Relaxed structures: AgMgAuSn

Hydrostatic pressure was applied to AgMgAuSn. The atoms and the lattice relaxed at each pressure.

AgMgAuSn (F-43m), unstable to distortion according to a learned potential, relaxed in rev-vdW-DF2 (VASP):
{"group": "F-43m", "cell": {"a": 6.785}, "sites": [["Ag", "4c", 0.25, 0.25, 0.25], ["Au", "4d", 0.25, 0.25, 0.75], ["Mg", "4b", 0, 0, 0.5], ["Sn", "4a", 0, 0, 0]]}

AgMgAuSn (F-43m), unstable to distortion according to a learned potential, relaxed in r2SCAN (VASP):
{"group": "F-43m", "cell": {"a": 6.753}, "sites": [["Ag", "4c", 0.25, 0.25, 0.25], ["Au", "4d", 0.25, 0.25, 0.75], ["Mg", "4b", 0, 0, 0.5], ["Sn", "4a", 0, 0, 0]]}

AgMgAuSn (F-43m), unstable to distortion according to a learned potential, relaxed in PBE (SIESTA):
{"group": "F-43m", "cell": {"a": 6.854}, "sites": [["Ag", "4c", 0.25, 0.25, 0.25], ["Au", "4d", 0.25, 0.25, 0.75], ["Mg", "4b", 0, 0, 0.5], ["Sn", "4a", 0, 0, 0]]}

AgMgAuSn (F-43m), at 1.5 GPa, relaxed in PBEsol (GPAW):
{"group": "F-43m", "cell": {"a": 6.681}, "sites": [["Ag", "4c", 0.25, 0.25, 0.25], ["Au", "4d", 0.25, 0.25, 0.75], ["Mg", "4b", 0, 0, 0.5], ["Sn", "4a", 0, 0, 0]]}

AgMgAuSn (F-43m), at 1.5 GPa, relaxed in rev-vdW-DF2 (VASP):
{"group": "F-43m", "cell": {"a": 6.743}, "sites": [["Ag", "4c", 0.25, 0.25, 0.25], ["Au", "4d", 0.25, 0.25, 0.75], ["Mg", "4b", 0, 0, 0.5], ["Sn", "4a", 0, 0, 0]]}

AgMgAuSn (F-43m), at 1.5 GPa, relaxed in r2SCAN (VASP):
{"group": "F-43m", "cell": {"a": 6.714}, "sites": [["Ag", "4c", 0.25, 0.25, 0.25], ["Au", "4d", 0.25, 0.25, 0.75], ["Mg", "4b", 0, 0, 0.5], ["Sn", "4a", 0, 0, 0]]}

AgMgAuSn (F-43m), at 1.5 GPa, relaxed in PBE (SIESTA):
{"group": "F-43m", "cell": {"a": 6.813}, "sites": [["Ag", "4c", 0.25, 0.25, 0.25], ["Au", "4d", 0.25, 0.25, 0.75], ["Mg", "4b", 0, 0, 0.5], ["Sn", "4a", 0, 0, 0]]}

AgMgAuSn (F-43m), at 3 GPa, relaxed in PBEsol (GPAW):
{"group": "F-43m", "cell": {"a": 6.646}, "sites": [["Ag", "4c", 0.25, 0.25, 0.25], ["Au", "4d", 0.25, 0.25, 0.75], ["Mg", "4b", 0, 0, 0.5], ["Sn", "4a", 0, 0, 0]]}

AgMgAuSn (F-43m), at 3 GPa, relaxed in rev-vdW-DF2 (VASP):
{"group": "F-43m", "cell": {"a": 6.705}, "sites": [["Ag", "4c", 0.25, 0.25, 0.25], ["Au", "4d", 0.25, 0.25, 0.75], ["Mg", "4b", 0, 0, 0.5], ["Sn", "4a", 0, 0, 0]]}

AgMgAuSn (F-43m), at 3 GPa, relaxed in r2SCAN (VASP):
{"group": "F-43m", "cell": {"a": 6.679}, "sites": [["Ag", "4c", 0.25, 0.25, 0.25], ["Au", "4d", 0.25, 0.25, 0.75], ["Mg", "4b", 0, 0, 0.5], ["Sn", "4a", 0, 0, 0]]}

AgMgAuSn (F-43m), at 3 GPa, relaxed in PBE (SIESTA):
{"group": "F-43m", "cell": {"a": 6.769}, "sites": [["Ag", "4c", 0.25, 0.25, 0.25], ["Au", "4d", 0.25, 0.25, 0.75], ["Mg", "4b", 0, 0, 0.5], ["Sn", "4a", 0, 0, 0]]}

AgMgAuSn (F-43m), at 4.5 GPa, relaxed in PBEsol (GPAW):
{"group": "F-43m", "cell": {"a": 6.615}, "sites": [["Ag", "4c", 0.25, 0.25, 0.25], ["Au", "4d", 0.25, 0.25, 0.75], ["Mg", "4b", 0, 0, 0.5], ["Sn", "4a", 0, 0, 0]]}

AgMgAuSn (F-43m), at 4.5 GPa, relaxed in rev-vdW-DF2 (VASP):
{"group": "F-43m", "cell": {"a": 6.67}, "sites": [["Ag", "4c", 0.25, 0.25, 0.25], ["Au", "4d", 0.25, 0.25, 0.75], ["Mg", "4b", 0, 0, 0.5], ["Sn", "4a", 0, 0, 0]]}

AgMgAuSn (F-43m), at 4.5 GPa, relaxed in r2SCAN (VASP):
{"group": "F-43m", "cell": {"a": 6.647}, "sites": [["Ag", "4c", 0.25, 0.25, 0.25], ["Au", "4d", 0.25, 0.25, 0.75], ["Mg", "4b", 0, 0, 0.5], ["Sn", "4a", 0, 0, 0]]}

AgMgAuSn (F-43m), at 4.5 GPa, relaxed in PBE (SIESTA):
{"group": "F-43m", "cell": {"a": 6.735}, "sites": [["Ag", "4c", 0.25, 0.25, 0.25], ["Au", "4d", 0.25, 0.25, 0.75], ["Mg", "4b", 0, 0, 0.5], ["Sn", "4a", 0, 0, 0]]}
